Relaxed structures: Fe2Co3Pt

A uniaxial stress strained Fe2Co3Pt along [0001]. Positive strain is tensile. Indices refer to the conventional cell of the ordered crystal (P-3m1). The atoms and the rest of the lattice relaxed, so that the only stress is the imposed one.

Fe2Co3Pt (P-3m1), -2.4% uniaxial strain along [0001], spin-polarized, relaxed in PBEsol (VASP):
{"group": "P-3m1", "cell": {"a": 4.027, "c": 4.891}, "sites": [["Co", "1a", 0, 0, 0], ["Co", "2d", "1/3", "2/3", 0.7165], ["Fe", "2d", "1/3", "2/3", 0.194], ["Pt", "1b", 0, 0, 0.5]]}

Fe2Co3Pt (P-3m1), -1.2% uniaxial strain along [0001], spin-polarized, relaxed in PBEsol (VASP):
{"group": "P-3m1", "cell": {"a": 4.016, "c": 4.951}, "sites": [["Co", "1a", 0, 0, 0], ["Co", "2d", "1/3", "2/3", 0.7173], ["Fe", "2d", "1/3", "2/3", 0.1925], ["Pt", "1b", 0, 0, 0.5]]}

Fe2Co3Pt (P-3m1), +1.2% uniaxial strain along [0001], spin-polarized, relaxed in PBEsol (VASP):
{"group": "P-3m1", "cell": {"a": 3.996, "c": 5.071}, "sites": [["Co", "1a", 0, 0, 0], ["Co", "2d", "1/3", "2/3", 0.7186], ["Fe", "2d", "1/3", "2/3", 0.1891], ["Pt", "1b", 0, 0, 0.5]]}

Fe2Co3Pt (P-3m1), +2.4% uniaxial strain along [0001], spin-polarized, relaxed in PBEsol (VASP):
{"group": "P-3m1", "cell": {"a": 3.986, "c": 5.131}, "sites": [["Co", "1a", 0, 0, 0], ["Co", "2d", "1/3", "2/3", 0.7193], ["Fe", "2d", "1/3", "2/3", 0.1871], ["Pt", "1b", 0, 0, 0.5]]}

Fe2Co3Pt (P-3m1), +2.4% uniaxial strain along [0001], other dimensions held, spin-polarized, relaxed in PBEsol (VASP):
{"group": "P-3m1", "cell": {"a": 4.006, "c": 5.131}, "sites": [["Co", "1a", 0, 0, 0], ["Co", "2d", "1/3", "2/3", 0.7189], ["Fe", "2d", "1/3", "2/3", 0.1872], ["Pt", "1b", 0, 0, 0.5]]}
